BaPbAlTaO6 (F-43m)

BaPbAlTaO6 was built from Ba2LaTaO6 (R-3) by replacing La by Al, then replacing 50% of the Ba by Pb in an ordered pattern.

Method
We optimised the atoms and lattice with plane-wave PBEsol in VASP, keeping the symmetry. We then ran G0W0@PBE (VASP) on the result. For comparison we relaxed it with the machine-learned potential MACE-MPA-0 and r2SCAN (our DFT code).

Computing times, on virtual CPUs of a shared Intel Xeon (Granite Rapids) server
Method | k-points | One run
PBEsol (VASP) | 5×5×5 | not given
r2SCAN (our DFT code) | 5×5×5 | 24 s on 1 CPU
HSE06@PBE (GPAW) | 3×3×3 | not given
G0W0@PBE (VASP) | 3×3×3 | not given
MACE-MPA-0 | n/a | under 1 s on 1 CPU
One run is the wall time to compute the 10-atom cell from scratch, at fixed geometry with those k-points, plus any analysis of its bands, orbitals and charges, which differs between methods.

The G0W0@PBE k-mesh misses a band edge, which was reached by a step of 0.37 eV along the PBEsol bands. Spin-orbit coupling is left out of the properties listed below, though the crystal holds Pb.

Properties
Property | PBEsol | G0W0@PBE | MACE-MPA-0 | r2SCAN
Band gap (eV) | 3.30 | 4.55 | n/a | 3.88
Formation energy (eV/atom) | −2.716 | n/a | −2.755 | −2.863
Volume per atom (Å³) | 12.32 | n/a | 12.81 | 12.38
Bulk modulus (GPa) | 182 | n/a | 163 | 185
Harmonic-mean electron mass (m_e) | 0.419 | n/a | n/a | 0.473
Harmonic-mean hole mass (m_e) | 0.85 | n/a | n/a | 0.87
Long-wavelength refractive index | 2.38 | n/a | n/a | n/a
Shear modulus (GPa) | 102 | n/a | 88 | 103
Debye temperature from elasticity (K) | 489 | n/a | 457 | 493

In PBEsol the gap is indirect; the valence edge is mainly O p; the conduction edge is mainly Pb p and Ta d.

Stability
At 0 K, PBEsol finds no imaginary vibration at the zone centre.

Structure
Cubic, F-43m (No. 216), with a = 7.899 Å
O 24f (0, 0, 0.247)
Pb 4c (1/4, 1/4, 1/4)
Ba 4d (1/4, 1/4, 3/4)
Al 4a (0, 0, 0)
Ta 4b (0, 0, 1/2)

Ta has 6 O at 2.00 Å; Al has 6 O at 1.95 Å.